Sc4CrB3 (P63/mmc)

The starting structure is that of Ta4AlC3 (P63/mmc), with Al replaced by Cr, Ta replaced by Sc, and C replaced by B.

Method
VASP relaxed the atoms and the lattice in PBE, with PBE PAW potentials (B, Sc_sv, Cr_pv), a 520 eV cutoff, Gaussian smearing of 0.1 eV and 9×9×1 k-points along the computed cell's own vectors. The spins are collinear and spin–orbit coupling is left out, so no moment has an orbital part. An atom's moment is the part within a sphere round it, so the atoms' moments needn't add up to the cell's. In a test, such moments on V to Ni lay typically 0.2 to 0.4 μB from measured ordered moments. In a test, a search of spin orders like the one below ended with antiparallel spins for three in four known antiferromagnets, and with parallel ones for seven in eight ferromagnets.

Computing times, on virtual CPUs of a shared server
Method | k-points | Work | Runs | Total CPU time
PBE (VASP) | 9×9×1 | 1 cell of 16 atoms, relaxed | 8 | 3.7 h
A total includes any relaxation, mostly from another method's geometry, and further runs for band edges, spin states, other properties or references, whose cells and meshes can differ.

A machine-learned potential finds that the relaxed structure, once disturbed, distorts and gains about 456 meV per atom or more. The PBE formation energy is against the pure elements, each relaxed by the same method, and has no fitted corrections. In a test on known compounds, such values lay typically 0.05 eV per atom from measured enthalpies, and over 0.18 in one case of ten.

Structure
The crystal is hexagonal (P63/mmc). Its 16-atom cell in POSCAR format:
Sc4CrB3
1.0
3.2677 0 0
-1.6338 2.8299 0
0 0 28.9379
B Sc Cr
6 8 2
Direct
0.6667 0.3333 0.3878
0.3333 0.6667 0.8878
0.3333 0.6667 0.6122
0 0 0
0.6667 0.3333 0.1122
0 0 0.5
0 0 0.338
0 0 0.838
0 0 0.662
0 0 0.162
0.3333 0.6667 0.4447
0.6667 0.3333 0.9447
0.6667 0.3333 0.5553
0.3333 0.6667 0.0553
0.6667 0.3333 0.75
0.3333 0.6667 0.25

Spin moments in μB, in the same order of atoms:
PBE: −0.05 0.05 0.05 0.00 −0.05 0.00 0.00 0.00 0.00 0.00 −0.02 0.02 0.02 −0.02 3.73 −3.73

Results
Property | Method and value
Net spin moment of the 16-atom cell | PBE gives 0.00 μB
Formation energy | PBE gives 0.247 eV/atom
Volume | PBE gives 16.72 Å³ per atom

In PBE the state given has antiparallel spins that cancel, and no gap or one of under 0.1 eV. Its spins started with sizes of 3 μB on Cr. The crystal was first relaxed from a start with parallel spins, and one other pattern of signs was then tried at that geometry. That lay 4 meV per atom of Cr below the first state, so it was relaxed in its turn and is the one given. The first had parallel spins, with a net moment of 8.86 μB for this cell. So small a difference leaves the true order open. The relaxation kept the symmetry of the atoms and their starting spins. Any distortions of under 0.02 Å were then averaged out.

As the formation energy is positive, the crystal is unstable against its elements in this method.